Crystal record: Pt4NiPd3Si4 (I-42m)

Pt4NiPd3Si4 was built from PtNiSi (P4/nmm) by replacing 75% of the Ni by Pd in an ordered pattern.

Method
Structure relaxed by r2SCAN in our DFT code. Relaxed separately: PBEsol (our DFT code) and the machine-learned potential PET-OMat-S.

Computing times, on virtual CPUs of a shared AMD EPYC server
Method | k-points | One run
r2SCAN (our DFT code) | 7×7×7 | 97 s on 1 CPU
PBEsol (our DFT code) | 7×7×7 | 58 s on 1 CPU
mBEEF (VASP) | 7×7×7 | not given
PET-OMat-S | n/a | under 1 s on 1 CPU
One run is the wall time to compute the 12-atom cell from scratch, at fixed geometry with those k-points, plus any analysis of its bands, orbitals and charges, which differs between methods.

The properties listed below are for a state with no moment on Ni. The density of states is a broadened average over interpolated bands, and can be 20% or more from the value at the Fermi level itself.

Structure
Tetragonal, I-42m (No. 121), with a = 5.236 Å, c = 12.351 Å
Si 8i (0.237, 0.237, 0.3730)
Pd 4c (0, 1/2, 0), 2a (0, 0, 0)
Ni 2b (0, 0, 1/2)
Pt 8i (0.259, 0.259, 0.1863)

Properties
Property | r2SCAN | PBEsol | PET-OMat-S
Formation energy (eV/atom) | −0.607 | −0.650 | −0.603
Volume per atom (Å³) | 14.11 | 13.91 | 14.37
Bulk modulus (GPa) | n/a | 217 | 190
Density of states within 0.4 eV of E_F (states/eV per atom) | 0.16 | 0.18 | n/a
Shear modulus (GPa) | n/a | 57 | 44
Debye temperature from elasticity (K) | n/a | 296 | 262

It has no band gap in r2SCAN.

Stability
At 0 K, r2SCAN finds no imaginary vibration at the zone centre. Its r2SCAN energy of mixing from PtNiSi and PtPdSi in the P4/nmm structure is +10 meV/atom.